Relaxed structures: C12H6Se6

In C12H6Se6, every Se atom was replaced by O, S or Te. Each began in the structure of C12H6Se6, and the atoms and the lattice relaxed within its symmetry.

C12H6Se6 (C2/c), relaxed in r2SCAN+D3(BJ):
{"group": "C2/c", "cell": {"a": 23.977, "b": 10.575, "c": 5.735, "beta": 93.05}, "sites": [["C", "8f", 0.0465, 0.1966, 0.5045], ["C", "8f", 0.0735, 0.1115, 0.3714], ["C", "8f", 0.0799, 0.2555, 0.6829], ["C", "8f", 0.1354, 0.219, 0.7021], ["C", "8f", 0.1769, 0.2622, 0.8708], ["C", "8f", 0.2316, 0.2261, 0.9083], ["H", "8f", 0.0024, 0.2165, 0.4753], ["H", "8f", 0.0571, 0.0544, 0.2275], ["H", "8f", 0.063, 0.3244, 0.8001], ["Se", "8f", 0.1485, 0.0991, 0.4652], ["Se", "8f", 0.1508, 0.3924, 0.0732], ["Se", "8f", 0.2349, 0.391, 0.2985]]}

C12H6Se6 (C2/c), relaxed in rVV10:
{"group": "C2/c", "cell": {"a": 24.173, "b": 10.644, "c": 5.715, "beta": 92.91}, "sites": [["C", "8f", 0.0461, 0.1957, 0.5055], ["C", "8f", 0.0726, 0.1115, 0.3677], ["C", "8f", 0.0798, 0.2539, 0.685], ["C", "8f", 0.1353, 0.2185, 0.7021], ["C", "8f", 0.1768, 0.2618, 0.8706], ["C", "8f", 0.2314, 0.2264, 0.9083], ["H", "8f", 0.0021, 0.2156, 0.4793], ["H", "8f", 0.0558, 0.0549, 0.2225], ["H", "8f", 0.0628, 0.3214, 0.806], ["Se", "8f", 0.1484, 0.0986, 0.4575], ["Se", "8f", 0.1503, 0.3942, 0.0752], ["Se", "8f", 0.2351, 0.3912, 0.3062]]}

C12H6Se6 (C2/c), relaxed in r2SCAN+D3(BJ)-ATM+SOC:
{"group": "C2/c", "cell": {"a": 24.09, "b": 10.645, "c": 5.745, "beta": 93.25}, "sites": [["C", "8f", 0.0471, 0.1951, 0.5055], ["C", "8f", 0.074, 0.1113, 0.3718], ["C", "8f", 0.0804, 0.2537, 0.6838], ["C", "8f", 0.1358, 0.2183, 0.7023], ["C", "8f", 0.1772, 0.2617, 0.8704], ["C", "8f", 0.2316, 0.226, 0.9086], ["H", "8f", 0.0031, 0.2144, 0.4768], ["H", "8f", 0.0576, 0.0546, 0.228], ["H", "8f", 0.0635, 0.3215, 0.8016], ["Se", "8f", 0.1488, 0.0997, 0.4649], ["Se", "8f", 0.1513, 0.3921, 0.0703], ["Se", "8f", 0.2351, 0.3909, 0.2968]]}

C12H6Se6 (C2/c), relaxed in HSE06+D3(BJ):
{"group": "C2/c", "cell": {"a": 24.008, "b": 10.412, "c": 5.649, "beta": 92.6}, "sites": [["C", "8f", 0.0476, 0.1975, 0.5047], ["C", "8f", 0.0747, 0.1123, 0.3684], ["C", "8f", 0.0809, 0.2566, 0.6857], ["C", "8f", 0.136, 0.2199, 0.7016], ["C", "8f", 0.1774, 0.2633, 0.8727], ["C", "8f", 0.2316, 0.2259, 0.907], ["H", "8f", 0.0036, 0.2174, 0.4768], ["H", "8f", 0.0584, 0.055, 0.2219], ["H", "8f", 0.064, 0.3256, 0.8069], ["Se", "8f", 0.1493, 0.1, 0.4608], ["Se", "8f", 0.1517, 0.3943, 0.0791], ["Se", "8f", 0.2352, 0.3919, 0.3038]]}

C12H6S6 (C2/c), relaxed in r2SCAN+D3(BJ) (doubtful):
{"group": "C2/c", "cell": {"a": 24.066, "b": 9.916, "c": 5.52, "beta": 92.58}, "sites": [["C", "8f", 0.0481, 0.2118, 0.5069], ["C", "8f", 0.0774, 0.1202, 0.3771], ["C", "8f", 0.0806, 0.2738, 0.6937], ["C", "8f", 0.1351, 0.2282, 0.7084], ["C", "8f", 0.1782, 0.2683, 0.8795], ["C", "8f", 0.2322, 0.2243, 0.9043], ["H", "8f", 0.0045, 0.2327, 0.4694], ["H", "8f", 0.0633, 0.0582, 0.2258], ["H", "8f", 0.0652, 0.3497, 0.8147], ["S", "8f", 0.1452, 0.1093, 0.483], ["S", "8f", 0.1605, 0.3943, 0.0893], ["S", "8f", 0.2357, 0.3884, 0.2897]]}

C12H6S6 (C2/c), relaxed in rVV10:
{"group": "C2/c", "cell": {"a": 24.14, "b": 9.916, "c": 5.525, "beta": 92.52}, "sites": [["C", "8f", 0.0471, 0.2147, 0.5067], ["C", "8f", 0.0759, 0.1216, 0.376], ["C", "8f", 0.08, 0.2762, 0.6943], ["C", "8f", 0.1345, 0.2291, 0.7095], ["C", "8f", 0.1778, 0.2686, 0.8808], ["C", "8f", 0.2319, 0.2247, 0.9042], ["H", "8f", 0.0035, 0.2372, 0.4693], ["H", "8f", 0.0615, 0.0599, 0.2235], ["H", "8f", 0.0648, 0.3529, 0.8159], ["S", "8f", 0.1442, 0.1085, 0.482], ["S", "8f", 0.1599, 0.3953, 0.0939], ["S", "8f", 0.2362, 0.388, 0.2957]]}

C12H6S6 (C2/c), relaxed in r2SCAN+D3(BJ)-ATM+SOC:
{"group": "C2/c", "cell": {"a": 24.172, "b": 9.998, "c": 5.524, "beta": 92.67}, "sites": [["C", "8f", 0.0488, 0.2104, 0.5075], ["C", "8f", 0.0781, 0.1201, 0.3773], ["C", "8f", 0.0811, 0.272, 0.6944], ["C", "8f", 0.1356, 0.2275, 0.7086], ["C", "8f", 0.1785, 0.2678, 0.8793], ["C", "8f", 0.2322, 0.2242, 0.9047], ["H", "8f", 0.0053, 0.2307, 0.4703], ["H", "8f", 0.0641, 0.0587, 0.2259], ["H", "8f", 0.0657, 0.3467, 0.8161], ["S", "8f", 0.1457, 0.11, 0.4829], ["S", "8f", 0.1609, 0.3938, 0.087], ["S", "8f", 0.2359, 0.3882, 0.2879]]}

C12H6S6 (C2/c), relaxed in HSE06+D3(BJ):
{"group": "C2/c", "cell": {"a": 24.09, "b": 9.844, "c": 5.488, "beta": 92.43}, "sites": [["C", "8f", 0.0488, 0.2155, 0.5072], ["C", "8f", 0.0777, 0.1225, 0.3782], ["C", "8f", 0.0815, 0.2774, 0.6947], ["C", "8f", 0.1355, 0.2299, 0.709], ["C", "8f", 0.1786, 0.2693, 0.8813], ["C", "8f", 0.2321, 0.2244, 0.9038], ["H", "8f", 0.0054, 0.2378, 0.4694], ["H", "8f", 0.0635, 0.0604, 0.2262], ["H", "8f", 0.0665, 0.3545, 0.8157], ["S", "8f", 0.1451, 0.1101, 0.4843], ["S", "8f", 0.1612, 0.3953, 0.0927], ["S", "8f", 0.2362, 0.3888, 0.2915]]}

C12H6Te6 (C2/c), relaxed in r2SCAN+D3(BJ) (doubtful):
{"group": "C2/c", "cell": {"a": 22.881, "b": 9.124, "c": 8.305, "beta": 100.78}, "sites": [["C", "8f", 0.0357, 0.2219, 0.0407], ["C", "8f", 0.0571, 0.1112, 0.9587], ["C", "8f", 0.0735, 0.2782, 0.1818], ["C", "8f", 0.1302, 0.2216, 0.2322], ["C", "8f", 0.1717, 0.2674, 0.3745], ["C", "8f", 0.2308, 0.2322, 0.4243], ["H", "8f", 0.0089, 0.2653, 0.4988], ["H", "8f", 0.0335, 0.0543, 0.8524], ["H", "8f", 0.057, 0.3654, 0.2507], ["Te", "8f", 0.1351, 0.4335, 0.5121], ["Te", "8f", 0.1419, 0.0509, 0.0678], ["Te", "8f", 0.2253, 0.3646, 0.7593]]}

C12H6Te6 (C2/c), relaxed in rVV10:
{"group": "C2/c", "cell": {"a": 22.698, "b": 9.069, "c": 8.408, "beta": 100.85}, "sites": [["C", "8f", 0.0341, 0.225, 0.0368], ["C", "8f", 0.0558, 0.1133, 0.955], ["C", "8f", 0.072, 0.2804, 0.1788], ["C", "8f", 0.1294, 0.2231, 0.2309], ["C", "8f", 0.1709, 0.2682, 0.3731], ["C", "8f", 0.2308, 0.2334, 0.4243], ["H", "8f", 0.0109, 0.2702, 0.5033], ["H", "8f", 0.032, 0.057, 0.848], ["H", "8f", 0.0547, 0.3673, 0.2478], ["Te", "8f", 0.133, 0.4394, 0.51], ["Te", "8f", 0.142, 0.0489, 0.0658], ["Te", "8f", 0.2229, 0.3595, 0.7624]]}

C12H6Te6 (C2/c), relaxed in r2SCAN+D3(BJ)-ATM+SOC:
{"group": "C2/c", "cell": {"a": 23.104, "b": 9.134, "c": 8.335, "beta": 100.91}, "sites": [["C", "8f", 0.0362, 0.2226, 0.0471], ["C", "8f", 0.0568, 0.112, 0.9642], ["C", "8f", 0.0743, 0.2788, 0.1867], ["C", "8f", 0.1306, 0.2222, 0.2353], ["C", "8f", 0.1721, 0.2678, 0.3763], ["C", "8f", 0.2307, 0.2324, 0.4249], ["H", "8f", 0.008, 0.2662, 0.4906], ["H", "8f", 0.0327, 0.0554, 0.8588], ["H", "8f", 0.0585, 0.3661, 0.2559], ["Te", "8f", 0.1366, 0.4346, 0.5146], ["Te", "8f", 0.1412, 0.0515, 0.07], ["Te", "8f", 0.2265, 0.3636, 0.7602]]}

C12H6Te6 (C2/c), relaxed in HSE06+D3(BJ):
{"group": "C2/c", "cell": {"a": 22.857, "b": 8.725, "c": 8.283, "beta": 101.41}, "sites": [["C", "8f", 0.0344, 0.2275, 0.0397], ["C", "8f", 0.0565, 0.1172, 0.9532], ["C", "8f", 0.0724, 0.2821, 0.1844], ["C", "8f", 0.1296, 0.2244, 0.2308], ["C", "8f", 0.1716, 0.2698, 0.3755], ["C", "8f", 0.2307, 0.2329, 0.4228], ["H", "8f", 0.0106, 0.2719, 0.4986], ["H", "8f", 0.0331, 0.0611, 0.8435], ["H", "8f", 0.0559, 0.3685, 0.2585], ["Te", "8f", 0.1361, 0.4391, 0.5162], ["Te", "8f", 0.1417, 0.0551, 0.0598], ["Te", "8f", 0.2256, 0.358, 0.7623]]}

C12H6S6 (C2/c), held on the lattice of C12H6Se6, relaxed in r2SCAN+D3(BJ) (doubtful):
{"group": "C2/c", "cell": {"a": 23.973, "b": 10.558, "c": 5.742, "beta": 93.09}, "sites": [["C", "8f", 0.0502, 0.1891, 0.5045], ["C", "8f", 0.0806, 0.2512, 0.6876], ["C", "8f", 0.0826, 0.1096, 0.3796], ["C", "8f", 0.1367, 0.218, 0.7041], ["C", "8f", 0.1785, 0.2618, 0.8716], ["C", "8f", 0.2328, 0.2226, 0.9082], ["H", "8f", 0.0059, 0.2014, 0.4663], ["H", "8f", 0.0625, 0.3172, 0.8063], ["H", "8f", 0.0705, 0.0502, 0.2324], ["S", "8f", 0.1508, 0.1106, 0.485], ["S", "8f", 0.1588, 0.3868, 0.0556], ["S", "8f", 0.2331, 0.3883, 0.2617]]}

C12H6S6 (C2/c), held on the lattice of C12H6Se6, relaxed in rVV10:
{"group": "C2/c", "cell": {"a": 24.191, "b": 10.649, "c": 5.714, "beta": 92.96}, "sites": [["C", "8f", 0.0503, 0.1886, 0.5045], ["C", "8f", 0.0808, 0.2502, 0.6891], ["C", "8f", 0.0825, 0.1104, 0.3752], ["C", "8f", 0.1369, 0.2186, 0.7029], ["C", "8f", 0.1787, 0.2624, 0.8706], ["C", "8f", 0.2327, 0.2229, 0.9079], ["H", "8f", 0.006, 0.2004, 0.4686], ["H", "8f", 0.0627, 0.3147, 0.8116], ["H", "8f", 0.0703, 0.0516, 0.226], ["S", "8f", 0.151, 0.1122, 0.478], ["S", "8f", 0.1592, 0.389, 0.0549], ["S", "8f", 0.2337, 0.389, 0.2657]]}

C12H6S6 (C2/c), held on the lattice of C12H6Se6, relaxed in r2SCAN+D3(BJ)-ATM+SOC:
{"group": "C2/c", "cell": {"a": 24.054, "b": 10.626, "c": 5.754, "beta": 93.23}, "sites": [["C", "8f", 0.0507, 0.1887, 0.5051], ["C", "8f", 0.081, 0.2506, 0.6876], ["C", "8f", 0.0829, 0.1097, 0.3808], ["C", "8f", 0.137, 0.2179, 0.7042], ["C", "8f", 0.1787, 0.2616, 0.8712], ["C", "8f", 0.2328, 0.2227, 0.9085], ["H", "8f", 0.0065, 0.2009, 0.467], ["H", "8f", 0.0631, 0.3163, 0.8059], ["H", "8f", 0.0709, 0.0504, 0.2341], ["S", "8f", 0.1509, 0.111, 0.4858], ["S", "8f", 0.1592, 0.3865, 0.0533], ["S", "8f", 0.2332, 0.3881, 0.26]]}

C12H6S6 (C2/c), held on the lattice of C12H6Se6, relaxed in HSE06+D3(BJ):
{"group": "C2/c", "cell": {"a": 23.995, "b": 10.403, "c": 5.649, "beta": 92.57}, "sites": [["C", "8f", 0.051, 0.1924, 0.5042], ["C", "8f", 0.0815, 0.2546, 0.6896], ["C", "8f", 0.0832, 0.112, 0.3763], ["C", "8f", 0.1372, 0.2203, 0.7034], ["C", "8f", 0.179, 0.2636, 0.8732], ["C", "8f", 0.2327, 0.2228, 0.9067], ["H", "8f", 0.0068, 0.2055, 0.4672], ["H", "8f", 0.0637, 0.3214, 0.8118], ["H", "8f", 0.0711, 0.0524, 0.2265], ["S", "8f", 0.151, 0.1123, 0.4807], ["S", "8f", 0.1596, 0.3891, 0.0624], ["S", "8f", 0.2335, 0.389, 0.2678]]}
